Relaxed structures: Ti2NbAl3

Films of Ti2NbAl3 were cut with (010) or (100) faces. Each has the bulk's composition, and bare surfaces. Indices refer to the conventional cell of the ordered crystal (Cmmm). On the tetragonal axes of the simpler crystal in which Ti and Nb aren't told apart, (010) is of the type {110} and (100) is of the type {110}. The in-plane lattice was held at the bulk's, and all atoms relaxed.

Ti2NbAl3 (Cmmm), relaxed in PBEsol:
{"group": "Cmmm", "cell": {"a": 3.95, "b": 11.883, "c": 4.071}, "sites": [["Al", "2c", 0, 0.5, 0.5], ["Al", "4j", 0, 0.1683, 0.5], ["Nb", "2a", 0, 0, 0], ["Ti", "4i", 0, 0.3334, 0]]}

The (010) surface of Ti2NbAl3 (Cmmm), 11.9 Å film, relaxed in r2SCAN:
12
Lattice="4.0927 0 0 0 3.9775 0 0 0 22.9407" pbc="T T F"
Ti 0 0 6.513
Al 2.046 1.989 6.494
Al 2.046 0 8.431
Nb 0 1.989 8.485
Ti 0 0 10.478
Al 2.046 1.989 10.491
Al 2.046 0 12.45
Ti 0 1.989 12.463
Nb 0 0 14.455
Al 2.046 1.989 14.509
Al 2.046 0 16.446
Ti 0 1.989 16.428

The (010) surface of Ti2NbAl3 (Cmmm), 11.9 Å film, relaxed in PBEsol:
12
Lattice="4.0711 0 0 0 3.9505 0 0 0 22.9407" pbc="T T F"
Al 2.036 1.975 6.513
Ti 0 0 6.559
Al 2.036 0 8.456
Nb 0 1.975 8.505
Ti 0 0 10.48
Al 2.036 1.975 10.497
Al 2.036 0 12.444
Ti 0 1.975 12.461
Nb 0 0 14.436
Al 2.036 1.975 14.484
Al 2.036 0 16.428
Ti 0 1.975 16.381

The (100) surface of Ti2NbAl3 (Cmmm), 9.9 Å film, relaxed in r2SCAN:
30
Lattice="11.9444 0 0 0 4.0927 0 0 0 20.9016" pbc="T T F"
Ti 1.975 0 6.495
Ti 9.97 0 6.495
Al 0 2.046 6.464
Al 3.97 2.046 6.498
Al 7.975 2.046 6.498
Nb 5.972 0 6.587
Al 1.996 2.046 8.407
Al 5.972 2.046 8.441
Al 9.948 2.046 8.407
Nb 0 0 8.467
Ti 3.959 0 8.478
Ti 7.985 0 8.478
Ti 1.97 0 10.451
Nb 5.972 0 10.451
Ti 9.974 0 10.451
Al 0 2.046 10.451
Al 3.948 2.046 10.451
Al 7.997 2.046 10.451
Nb 0 0 12.434
Ti 3.959 0 12.423
Ti 7.985 0 12.423
Al 1.996 2.046 12.494
Al 5.972 2.046 12.46
Al 9.948 2.046 12.494
Nb 5.972 0 14.315
Ti 1.975 0 14.407
Ti 9.97 0 14.407
Al 0 2.046 14.437
Al 3.97 2.046 14.403
Al 7.975 2.046 14.403

The (100) surface of Ti2NbAl3 (Cmmm), 9.9 Å film, relaxed in PBEsol:
30
Lattice="11.8832 0 0 0 4.0711 0 0 0 20.9016" pbc="T T F"
Ti 1.971 0 6.539
Ti 9.912 0 6.539
Al 0 2.036 6.485
Al 3.958 2.036 6.515
Al 7.926 2.036 6.515
Nb 5.942 0 6.622
Al 1.985 2.036 8.426
Al 9.898 2.036 8.426
Nb 0 0 8.483
Ti 3.94 0 8.499
Ti 7.944 0 8.499
Al 5.942 2.036 8.461
Ti 1.956 0 10.451
Nb 5.942 0 10.451
Ti 9.927 0 10.451
Al 0 2.036 10.451
Al 3.927 2.036 10.451
Al 7.956 2.036 10.451
Nb 0 0 12.419
Ti 3.94 0 12.402
Ti 7.944 0 12.402
Al 5.942 2.036 12.441
Al 1.985 2.036 12.476
Al 9.898 2.036 12.476
Nb 5.942 0 14.279
Ti 1.971 0 14.363
Ti 9.912 0 14.363
Al 0 2.036 14.417
Al 3.958 2.036 14.387
Al 7.926 2.036 14.387
